Relaxed structures: Ti4Pt3NiGe4

In Ti4Pt3NiGe4, one Ge atom in 8 (next to 4 Pt) was replaced by P, As or Sb. All runs used one cell of 24 atoms, in which the atoms and the lattice relaxed.

Ti4Pt3NiGe4 (Amm2), relaxed in r2SCAN:
{"group": "Amm2", "cell": {"a": 4.145, "b": 8.297, "c": 11.778}, "sites": [["Ge", "2a", 0, 0, 0.2428], ["Ge", "2a", 0, 0, 0.7508], ["Ge", "4e", 0.5, 0.2401, 0.0038], ["Ni", "2b", 0.5, 0, 0.1254], ["Pt", "2b", 0.5, 0, 0.6247], ["Pt", "4d", 0, 0.2495, 0.3749], ["Ti", "2a", 0, 0, 0.0065], ["Ti", "2a", 0, 0, 0.4998], ["Ti", "4e", 0.5, 0.2424, 0.2462]]}

Ti4Pt3NiGe4 (Amm2), relaxed in PBEsol:
{"group": "Amm2", "cell": {"a": 4.125, "b": 8.257, "c": 11.726}, "sites": [["Ge", "2a", 0, 0, 0.2426], ["Ge", "2a", 0, 0, 0.7508], ["Ge", "4e", 0.5, 0.24, 0.0039], ["Ni", "2b", 0.5, 0, 0.1254], ["Pt", "2b", 0.5, 0, 0.6247], ["Pt", "4d", 0, 0.2494, 0.3749], ["Ti", "2a", 0, 0, 0.0066], ["Ti", "2a", 0, 0, 0.4998], ["Ti", "4e", 0.5, 0.2422, 0.2461]]}

Ti4Pt3NiGe4 (Amm2), relaxed in r2SCAN+SOC:
{"group": "Amm2", "cell": {"a": 4.143, "b": 8.292, "c": 11.769}, "sites": [["Ge", "2a", 0, 0, 0.243], ["Ge", "2a", 0, 0, 0.7508], ["Ge", "4e", 0.5, 0.2404, 0.0037], ["Ni", "2b", 0.5, 0, 0.1253], ["Pt", "2b", 0.5, 0, 0.6248], ["Pt", "4d", 0, 0.2496, 0.3749], ["Ti", "2a", 0, 0, 0.0065], ["Ti", "2a", 0, 0, 0.4998], ["Ti", "4e", 0.5, 0.2424, 0.2462]]}

P substituting for Ge (next to 4 Pt) in Ti4Pt3NiGe4 (Amm2), 1 in 8, relaxed in r2SCAN:
24
Lattice="8.2654 0 0 0 -8.2735 0 -4.1327 4.1368 -5.8807" pbc="T T T"
Ti -4.133 0 -5.88
Ti 0 0 -5.874
Pt 0 -2.057 -4.41
Pt 4.133 -2.096 -4.386
Pt 0 2.057 -4.41
Pt 4.133 2.096 -4.386
Ge 0 -4.137 -2.949
P 4.133 -4.137 -2.94
Ti 2.061 -1.993 -2.89
Ti 6.205 -1.993 -2.89
Ti 2.061 1.993 -2.89
Ti 6.205 1.993 -2.89
Ge 0 0 -2.847
Ge 4.133 0 -2.84
Pt 2.1 -4.137 -1.487
Pt 6.165 -4.137 -1.487
Ni 2.062 0 -1.482
Ni 6.203 0 -1.482
Ge 2.068 -6.293 -0.052
Ge 6.198 -6.293 -0.052
Ge 2.068 -1.981 -0.052
Ge 6.198 -1.981 -0.052
Ti 0 0 -0.095
Ti 4.133 0 -0.083

P substituting for Ge (next to 4 Pt) in Ti4Pt3NiGe4 (Amm2), 1 in 8, relaxed in PBEsol:
24
Lattice="8.2253 0 0 0 -8.2322 0 -4.1126 4.1161 -5.8534" pbc="T T T"
Ti 0 0 -5.847
Pt 4.113 -2.089 -4.362
Pt 0 -2.046 -4.39
Pt 0 2.046 -4.39
Pt 4.113 2.089 -4.362
Ge 0 -4.116 -2.932
P 4.113 -4.116 -2.927
Ti 2.051 -1.984 -2.877
Ti 6.175 -1.984 -2.877
Ti 2.051 1.984 -2.877
Ti 6.175 1.984 -2.877
Ge 0 0 -2.832
Ge 4.113 0 -2.829
Pt 2.095 -4.116 -1.483
Pt 6.131 -4.116 -1.483
Ni 2.052 0 -1.475
Ni 6.173 0 -1.475
Ge 2.055 -6.26 -0.053
Ge 6.17 -6.26 -0.053
Ge 2.055 -1.972 -0.053
Ge 6.17 -1.972 -0.053
Ti 0 0 -0.093
Ti 4.113 0 -0.083
Ti 0 -4.116 0

P substituting for Ge (next to 4 Pt) in Ti4Pt3NiGe4 (Amm2), 1 in 8, relaxed in r2SCAN+SOC:
24
Lattice="8.2614 0 0 0 -8.2683 0 -4.1307 4.1342 -5.877" pbc="T T T"
Ti 0 0 -5.869
Ti 4.131 0 -5.876
Pt 0 -2.057 -4.407
Pt 4.131 -2.097 -4.383
Pt 0 2.057 -4.407
Pt 4.131 2.097 -4.383
Ge 0 -4.134 -2.947
P 4.131 -4.134 -2.937
Ti 2.06 -1.992 -2.889
Ti 6.202 -1.992 -2.889
Ti 2.06 1.992 -2.889
Ti 6.202 1.992 -2.889
Ge 0 0 -2.847
Ge 4.131 0 -2.841
Pt 2.099 -4.134 -1.488
Pt 6.162 -4.134 -1.488
Ni 2.062 0 -1.48
Ni 6.2 0 -1.48
Ge 2.067 -6.287 -0.051
Ge 6.194 -6.287 -0.051
Ge 2.067 -1.982 -0.051
Ge 6.194 -1.982 -0.051
Ti 0 0 -0.095
Ti 4.131 0 -0.083

As substituting for Ge (next to 4 Pt) in Ti4Pt3NiGe4 (Amm2), 1 in 8, relaxed in r2SCAN:
24
Lattice="8.2863 0 0 0 -8.3024 0 -4.1431 4.1512 -5.8978" pbc="T T T"
Ti 0 0 -5.882
Ti 4.143 0 -5.895
Pt 0 -2.063 -4.421
Pt 4.143 -2.064 -4.426
Pt 0 2.063 -4.421
Pt 4.143 2.064 -4.426
Ge 0 -4.151 -2.964
As 4.143 -4.151 -2.952
Ti 2.06 -1.994 -2.897
Ti 6.226 -1.994 -2.897
Ge 0 0 -2.856
Ti 2.06 1.994 -2.897
Ti 6.226 1.994 -2.897
Ge 4.143 0 -2.846
Pt 2.066 -4.151 -1.463
Pt 6.22 -4.151 -1.463
Ni 2.065 0 -1.487
Ni 6.221 0 -1.487
Ge 2.076 -6.317 -0.054
Ge 6.21 -6.317 -0.054
Ge 2.076 -1.985 -0.054
Ge 6.21 -1.985 -0.054
Ti 0 0 -0.102
Ti 4.143 0 -0.08

As substituting for Ge (next to 4 Pt) in Ti4Pt3NiGe4 (Amm2), 1 in 8, relaxed in PBEsol:
24
Lattice="8.2457 0 0 0 -8.2619 0 -4.1228 4.131 -5.871" pbc="T T T"
Ti 0 0 -5.856
Ti 4.123 0 -5.869
Pt 0 -2.052 -4.401
Pt 4.123 -2.054 -4.404
Pt 0 2.052 -4.401
Pt 4.123 2.054 -4.404
Ge 0 -4.131 -2.949
As 4.123 -4.131 -2.94
Ti 2.051 -1.985 -2.884
Ti 6.195 -1.985 -2.884
Ti 2.051 1.985 -2.884
Ti 6.195 1.985 -2.884
Ge 0 0 -2.842
Ge 4.123 0 -2.833
Pt 2.059 -4.131 -1.457
Pt 6.186 -4.131 -1.457
Ni 2.056 0 -1.481
Ni 6.19 0 -1.481
Ge 2.065 -6.287 -0.054
Ge 6.18 -6.287 -0.054
Ge 2.065 -1.975 -0.054
Ge 6.18 -1.975 -0.054
Ti 0 0 -0.1
Ti 4.123 0 -0.08

As substituting for Ge (next to 4 Pt) in Ti4Pt3NiGe4 (Amm2), 1 in 8, relaxed in r2SCAN+SOC:
24
Lattice="8.2823 0 0 0 -8.2971 0 -4.1412 4.1486 -5.8943" pbc="T T T"
Ti 0 0 -5.878
Ti 4.141 0 -5.891
Pt 0 -2.063 -4.419
Pt 4.141 -2.065 -4.423
Pt 0 2.063 -4.419
Pt 4.141 2.065 -4.423
Ge 0 -4.149 -2.962
As 4.141 -4.149 -2.95
Ti 2.059 -1.993 -2.896
Ti 6.223 -1.993 -2.896
Ge 0 0 -2.856
Ti 2.059 1.993 -2.896
Ti 6.223 1.993 -2.896
Ge 4.141 0 -2.847
Pt 2.066 -4.149 -1.464
Pt 6.216 -4.149 -1.464
Ni 2.065 0 -1.485
Ni 6.217 0 -1.485
Ge 2.075 -6.311 -0.052
Ge 6.207 -6.311 -0.052
Ge 2.075 -1.986 -0.052
Ge 6.207 -1.986 -0.052
Ti 0 0 -0.102
Ti 4.141 0 -0.08

Sb substituting for Ge (next to 4 Pt) in Ti4Pt3NiGe4 (Amm2), 1 in 8, relaxed in r2SCAN:
24
Lattice="8.327 0 0 0 -8.3565 0 -4.1635 4.1783 -5.9291" pbc="T T T"
Ti 0 0 -5.886
Ti 4.164 0 -5.927
Pt 4.164 -2.035 -4.477
Pt 4.164 2.035 -4.477
Pt 0 -2.08 -4.445
Pt 0 2.08 -4.445
Ge 0 -4.178 -2.978
Sb 4.164 -4.178 -2.98
Ti 2.053 -1.989 -2.91
Ti 6.274 -1.989 -2.91
Ge 0 0 -2.876
Ge 4.164 0 -2.865
Ti 2.053 1.989 -2.91
Ti 6.274 1.989 -2.91
Ni 2.074 0 -1.493
Ni 6.253 0 -1.493
Pt 2.042 -4.178 -1.443
Pt 6.285 -4.178 -1.443
Ge 2.085 -6.355 -0.055
Ge 6.242 -6.355 -0.055
Ge 2.085 -2.001 -0.055
Ge 6.242 -2.001 -0.055
Ti 0 0 -0.125
Ti 4.164 0 -0.075

Sb substituting for Ge (next to 4 Pt) in Ti4Pt3NiGe4 (Amm2), 1 in 8, relaxed in PBEsol:
24
Lattice="8.2846 0 0 0 -8.315 0 -4.1423 4.1575 -5.9022" pbc="T T T"
Ti 0 0 -5.861
Ti 4.142 0 -5.9
Pt 4.142 -2.023 -4.458
Pt 4.142 2.023 -4.458
Pt 0 -2.068 -4.424
Pt 0 2.068 -4.424
Ge 0 -4.157 -2.966
Sb 4.142 -4.157 -2.968
Ti 2.044 -1.98 -2.897
Ti 6.24 -1.98 -2.897
Ge 0 0 -2.862
Ti 2.044 1.98 -2.897
Ti 6.24 1.98 -2.897
Ge 4.142 0 -2.85
Ni 2.065 0 -1.486
Ni 6.22 0 -1.486
Pt 2.032 -4.157 -1.436
Pt 6.253 -4.157 -1.436
Ge 2.076 -6.326 -0.056
Ge 6.209 -6.326 -0.056
Ge 2.076 -1.989 -0.056
Ge 6.209 -1.989 -0.056
Ti 0 0 -0.122
Ti 4.142 0 -0.075

Sb substituting for Ge (next to 4 Pt) in Ti4Pt3NiGe4 (Amm2), 1 in 8, relaxed in r2SCAN+SOC:
24
Lattice="8.3229 0 0 0 -8.351 0 -4.1614 4.1755 -5.9259" pbc="T T T"
Ti 0 0 -5.882
Ti 4.161 0 -5.923
Pt 4.161 -2.036 -4.475
Pt 4.161 2.036 -4.475
Pt 0 -2.08 -4.443
Pt 0 2.08 -4.443
Ge 0 -4.175 -2.976
Sb 4.161 -4.175 -2.978
Ti 2.051 -1.988 -2.909
Ti 6.272 -1.988 -2.909
Ge 0 0 -2.876
Ge 4.161 0 -2.867
Ti 2.051 1.988 -2.909
Ti 6.272 1.988 -2.909
Ni 2.074 0 -1.491
Ni 6.249 0 -1.491
Pt 2.042 -4.175 -1.445
Pt 6.281 -4.175 -1.445
Ge 2.084 -6.348 -0.054
Ge 6.239 -6.348 -0.054
Ge 2.084 -2.003 -0.054
Ge 6.239 -2.003 -0.054
Ti 0 0 -0.125
Ti 4.161 0 -0.076
